Relaxed structures: PtAl2

In PtAl2, one Pt atom in 16 was replaced by Ge, As or Mo. All runs used one cell of 48 atoms, in which the atoms and the lattice relaxed.

PtAl2 (Fm-3m), relaxed in SG4 (VASP):
{"group": "Fm-3m", "cell": {"a": 5.89}, "sites": [["Al", "8c", 0.25, 0.25, 0.25], ["Pt", "4a", 0, 0, 0]]}

Ge substituting for Pt in PtAl2 (Fm-3m), 1 in 16, relaxed in r2SCAN (our DFT code):
{"group": "Im-3m", "cell": {"a": 11.825}, "sites": [["Al", "16f", 0.1295, 0.1295, 0.1295], ["Al", "48k", 0.1241, 0.3752, 0.3752], ["Ge", "2a", 0, 0, 0], ["Pt", "6b", 0, 0, 0.5], ["Pt", "24h", 0, 0.2496, 0.2496]]}

Ge substituting for Pt in PtAl2 (Fm-3m), 1 in 16, relaxed in PBEsol (our DFT code):
{"group": "Im-3m", "cell": {"a": 11.809}, "sites": [["Al", "16f", 0.1294, 0.1294, 0.1294], ["Al", "48k", 0.124, 0.3751, 0.3751], ["Ge", "2a", 0, 0, 0], ["Pt", "6b", 0, 0, 0.5], ["Pt", "24h", 0, 0.2497, 0.2497]]}

Ge substituting for Pt in PtAl2 (Fm-3m), 1 in 16, relaxed in SG4 (VASP):
{"group": "Im-3m", "cell": {"a": 11.795}, "sites": [["Al", "16f", 0.1292, 0.1292, 0.1292], ["Al", "48k", 0.1241, 0.3751, 0.3751], ["Ge", "2a", 0, 0, 0], ["Pt", "6b", 0, 0, 0.5], ["Pt", "24h", 0, 0.2497, 0.2497]]}

Ge substituting for Pt in PtAl2 (Fm-3m), 1 in 16, relaxed in r2SCAN+SOC (our DFT code):
{"group": "Im-3m", "cell": {"a": 11.809}, "sites": [["Al", "16f", 0.1296, 0.1296, 0.1296], ["Al", "48k", 0.124, 0.3752, 0.3752], ["Ge", "2a", 0, 0, 0], ["Pt", "6b", 0, 0, 0.5], ["Pt", "24h", 0, 0.2497, 0.2497]]}

Ge substituting for Pt in PtAl2 (Fm-3m), 1 in 16, relaxed in HSE06 (our DFT code):
{"group": "Im-3m", "cell": {"a": 11.825}, "sites": [["Al", "16f", 0.1296, 0.1296, 0.1296], ["Al", "48k", 0.1239, 0.3752, 0.3752], ["Ge", "2a", 0, 0, 0], ["Pt", "6b", 0, 0, 0.5], ["Pt", "24h", 0, 0.2496, 0.2496]]}

As substituting for Pt in PtAl2 (Fm-3m), 1 in 16, relaxed in r2SCAN (our DFT code):
{"group": "Im-3m", "cell": {"a": 11.831}, "sites": [["Al", "16f", 0.1313, 0.1313, 0.1313], ["Al", "48k", 0.1235, 0.3753, 0.3753], ["As", "2a", 0, 0, 0], ["Pt", "6b", 0, 0, 0.5], ["Pt", "24h", 0, 0.2491, 0.2491]]}

As substituting for Pt in PtAl2 (Fm-3m), 1 in 16, relaxed in PBEsol (our DFT code):
{"group": "Im-3m", "cell": {"a": 11.814}, "sites": [["Al", "16f", 0.1309, 0.1309, 0.1309], ["Al", "48k", 0.1235, 0.3752, 0.3752], ["As", "2a", 0, 0, 0], ["Pt", "6b", 0, 0, 0.5], ["Pt", "24h", 0, 0.2492, 0.2492]]}

As substituting for Pt in PtAl2 (Fm-3m), 1 in 16, relaxed in SG4 (VASP):
{"group": "Im-3m", "cell": {"a": 11.8}, "sites": [["Al", "16f", 0.1307, 0.1307, 0.1307], ["Al", "48k", 0.1235, 0.3752, 0.3752], ["As", "2a", 0, 0, 0], ["Pt", "6b", 0, 0, 0.5], ["Pt", "24h", 0, 0.2492, 0.2492]]}

As substituting for Pt in PtAl2 (Fm-3m), 1 in 16, relaxed in r2SCAN+SOC (our DFT code):
{"group": "Im-3m", "cell": {"a": 11.815}, "sites": [["Al", "16f", 0.1315, 0.1315, 0.1315], ["Al", "48k", 0.1235, 0.3752, 0.3752], ["As", "2a", 0, 0, 0], ["Pt", "6b", 0, 0, 0.5], ["Pt", "24h", 0, 0.2492, 0.2492]]}

As substituting for Pt in PtAl2 (Fm-3m), 1 in 16, relaxed in HSE06 (our DFT code):
{"group": "Im-3m", "cell": {"a": 11.83}, "sites": [["Al", "16f", 0.1312, 0.1312, 0.1312], ["Al", "48k", 0.1233, 0.3753, 0.3753], ["As", "2a", 0, 0, 0], ["Pt", "6b", 0, 0, 0.5], ["Pt", "24h", 0, 0.2491, 0.2491]]}

Mo substituting for Pt in PtAl2 (Fm-3m), 1 in 16, relaxed in r2SCAN (our DFT code):
{"group": "Im-3m", "cell": {"a": 11.828}, "sites": [["Al", "16f", 0.127, 0.127, 0.127], ["Al", "48k", 0.1242, 0.3749, 0.3749], ["Mo", "2a", 0, 0, 0], ["Pt", "6b", 0, 0, 0.5], ["Pt", "24h", 0, 0.2503, 0.2503]]}

Mo substituting for Pt in PtAl2 (Fm-3m), 1 in 16, relaxed in PBEsol (our DFT code):
{"group": "Im-3m", "cell": {"a": 11.811}, "sites": [["Al", "16f", 0.1267, 0.1267, 0.1267], ["Al", "48k", 0.1244, 0.3749, 0.3749], ["Mo", "2a", 0, 0, 0], ["Pt", "6b", 0, 0, 0.5], ["Pt", "24h", 0, 0.2503, 0.2503]]}

Mo substituting for Pt in PtAl2 (Fm-3m), 1 in 16, relaxed in SG4 (VASP):
{"group": "Im-3m", "cell": {"a": 11.798}, "sites": [["Al", "16f", 0.1268, 0.1268, 0.1268], ["Al", "48k", 0.1243, 0.3749, 0.3749], ["Mo", "2a", 0, 0, 0], ["Pt", "6b", 0, 0, 0.5], ["Pt", "24h", 0, 0.2503, 0.2503]]}

Mo substituting for Pt in PtAl2 (Fm-3m), 1 in 16, relaxed in r2SCAN+SOC (our DFT code):
{"group": "Im-3m", "cell": {"a": 11.814}, "sites": [["Al", "16f", 0.1274, 0.1274, 0.1274], ["Al", "48k", 0.1243, 0.3749, 0.3749], ["Mo", "2a", 0, 0, 0], ["Pt", "6b", 0, 0, 0.5], ["Pt", "24h", 0, 0.2504, 0.2504]]}

Mo substituting for Pt in PtAl2 (Fm-3m), 1 in 16, relaxed in HSE06 (our DFT code):
{"group": "Im-3m", "cell": {"a": 11.827}, "sites": [["Al", "16f", 0.1266, 0.1266, 0.1266], ["Al", "48k", 0.1241, 0.3749, 0.3749], ["Mo", "2a", 0, 0, 0], ["Pt", "6b", 0, 0, 0.5], ["Pt", "24h", 0, 0.2502, 0.2502]]}
